Relaxed structures: AlTaO4

Films of AlTaO4 with (001) faces were cut to different thicknesses. Each has the bulk's composition, and bare surfaces. The in-plane lattice was held at the bulk's, and all atoms relaxed.

AlTaO4 (P2/c), relaxed in PBEsol (GPAW):
{"group": "P2/c", "cell": {"a": 4.537, "b": 5.466, "c": 4.895, "beta": 91.35}, "sites": [["Al", "2f", 0.5, 0.3461, 0.75], ["O", "4g", 0.2333, 0.1176, 0.5875], ["O", "4g", 0.2763, 0.3893, 0.0731], ["Ta", "2e", 0, 0.1821, 0.25]]}

The (001) surface of AlTaO4 (P2/c), 4.9 Å film, relaxed in r2SCAN (VASP):
12
Lattice="5.458 0 0 0 4.5254 0 0 0 17.1778" pbc="T T F"
O 2.415 0.944 6.573
O 5.033 1.192 6.678
Ta 0.979 0.184 7.395
Al 3.608 1.94 7.508
O 2.007 3.052 7.975
O 4.643 3.426 8.035
O 0.815 0.862 9.143
O 3.451 1.236 9.202
Al 1.85 2.348 9.669
Ta 4.479 4.104 9.783
O 0.425 3.096 10.5
O 3.043 3.344 10.605

The (001) surface of AlTaO4 (P2/c), 7.3 Å film, relaxed in r2SCAN (VASP):
18
Lattice="5.458 0 0 0 4.5254 0 0 0 19.6212" pbc="T T F"
O 2.296 0.999 6.548
O 4.944 1.178 6.664
Ta 0.897 0.139 7.357
Al 3.532 2.034 7.448
O 2.04 3.097 8.067
O 4.716 3.409 8.103
O 3.31 1.128 9.036
O 0.685 0.93 9.072
Al 1.896 2.114 9.811
Ta 4.452 4.377 9.811
O 0.685 3.298 10.549
O 3.31 3.1 10.585
O 4.716 0.819 11.518
O 2.04 1.131 11.554
Al 3.532 2.193 12.173
Ta 0.897 4.089 12.264
O 4.944 3.05 12.957
O 2.296 3.229 13.074

The (001) surface of AlTaO4 (P2/c), 9.8 Å film, relaxed in r2SCAN (VASP):
24
Lattice="5.458 0 0 0 4.5254 0 0 0 22.0646" pbc="T T F"
O 2.346 1.019 6.548
O 4.994 1.167 6.64
Ta 0.947 0.16 7.361
Al 3.597 2.006 7.457
O 2.116 3.117 8.095
O 4.777 3.394 8.086
O 3.389 1.127 9.047
O 0.734 0.948 9.053
Al 1.928 2.189 9.762
Ta 4.48 4.279 9.804
O 0.661 3.315 10.588
O 3.326 3.09 10.675
O 2.132 1.078 11.39
O 4.797 0.853 11.477
Al 3.53 1.979 12.302
Ta 0.979 4.415 12.261
O 2.069 3.042 13.018
O 4.724 3.22 13.011
O 0.681 0.774 13.978
O 3.342 1.051 13.969
Al 1.861 2.163 14.608
Ta 4.511 4.008 14.703
O 0.464 3.001 15.425
O 3.112 3.15 15.516
